Relaxed structures: MgZnSe2

In MgZnSe2, a fraction x of the Mg atoms was replaced by Ca. Every composition used one cell of 8 atoms with 2 of these sites, and the atoms and the lattice relaxed.

MgZnSe2 (Cmmm), relaxed in HSE06 (VASP):
{"group": "Cmmm", "cell": {"a": 9.889, "b": 10.117, "c": 4.143}, "sites": [["Mg", "4j", 0, 0.3256, 0.5], ["Se", "4h", 0.193, 0.5, 0.5], ["Se", "4i", 0, 0.1813, 0], ["Zn", "4g", 0.1711, 0, 0]]}

MgZnSe2 (Cmmm), relaxed in PBEsol (VASP):
{"group": "Cmmm", "cell": {"a": 9.807, "b": 10.103, "c": 4.116}, "sites": [["Mg", "4j", 0, 0.3255, 0.5], ["Se", "4h", 0.1944, 0.5, 0.5], ["Se", "4i", 0, 0.1797, 0], ["Zn", "4g", 0.1708, 0, 0]]}

MgZnSe2 (Cmmm), relaxed in r2SCAN (VASP):
{"group": "Cmmm", "cell": {"a": 9.831, "b": 10.095, "c": 4.131}, "sites": [["Mg", "4j", 0, 0.3262, 0.5], ["Se", "4h", 0.1946, 0.5, 0.5], ["Se", "4i", 0, 0.1819, 0], ["Zn", "4g", 0.17, 0, 0]]}

MgZnSe2 (Cmmm), relaxed in WC (SIESTA):
{"group": "Cmmm", "cell": {"a": 9.828, "b": 10.161, "c": 4.174}, "sites": [["Mg", "4j", 0, 0.3238, 0.5], ["Se", "4h", 0.1939, 0.5, 0.5], ["Se", "4i", 0, 0.1802, 0], ["Zn", "4g", 0.172, 0, 0]]}

CaMgZn2Se4 (Amm2), relaxed in PBEsol (VASP):
{"group": "Amm2", "cell": {"a": 4.17, "b": 9.915, "c": 10.619}, "sites": [["Ca", "2b", 0.5, 0, 0.6753], ["Mg", "2b", 0.5, 0, 0.322], ["Se", "2a", 0, 0, 0.1805], ["Se", "2a", 0, 0, 0.8399], ["Se", "4e", 0.5, 0.199, 0.4858], ["Zn", "4d", 0, 0.1696, 0.0053]]}

CaMgZn2Se4 (Amm2), relaxed in r2SCAN (VASP):
{"group": "Amm2", "cell": {"a": 4.199, "b": 9.948, "c": 10.651}, "sites": [["Ca", "2b", 0.5, 0, 0.6751], ["Mg", "2b", 0.5, 0, 0.3222], ["Se", "2a", 0, 0, 0.1827], ["Se", "2a", 0, 0, 0.8394], ["Se", "4e", 0.5, 0.1995, 0.485], ["Zn", "4d", 0, 0.1689, 0.0053]]}

CaMgZn2Se4 (Amm2), relaxed in WC (SIESTA):
{"group": "Amm2", "cell": {"a": 4.228, "b": 9.92, "c": 10.653}, "sites": [["Ca", "2b", 0.5, 0, 0.6765], ["Mg", "2b", 0.5, 0, 0.3208], ["Se", "2a", 0, 0, 0.1812], ["Se", "2a", 0, 0, 0.8375], ["Se", "4e", 0.5, 0.1982, 0.4867], ["Zn", "4d", 0, 0.1703, 0.0053]]}

CaZnSe2 (Cmmm), unstable to distortion according to a learned potential, relaxed in PBEsol (VASP):
{"group": "Cmmm", "cell": {"a": 9.99, "b": 11.219, "c": 4.222}, "sites": [["Ca", "4j", 0, 0.3208, 0.5], ["Se", "4h", 0.2028, 0.5, 0.5], ["Se", "4i", 0, 0.1624, 0], ["Zn", "4g", 0.1661, 0, 0]]}

CaZnSe2 (Cmmm), unstable to distortion according to a learned potential, relaxed in r2SCAN (VASP):
{"group": "Cmmm", "cell": {"a": 10.051, "b": 11.281, "c": 4.259}, "sites": [["Ca", "4j", 0, 0.321, 0.5], ["Se", "4h", 0.2041, 0.5, 0.5], ["Se", "4i", 0, 0.1631, 0], ["Zn", "4g", 0.165, 0, 0]]}

CaZnSe2 (Cmmm), unstable to distortion according to a learned potential, relaxed in WC (SIESTA):
{"group": "Cmmm", "cell": {"a": 9.986, "b": 11.237, "c": 4.272}, "sites": [["Ca", "4j", 0, 0.3199, 0.5], ["Se", "4h", 0.201, 0.5, 0.5], ["Se", "4i", 0, 0.1644, 0], ["Zn", "4g", 0.167, 0, 0]]}
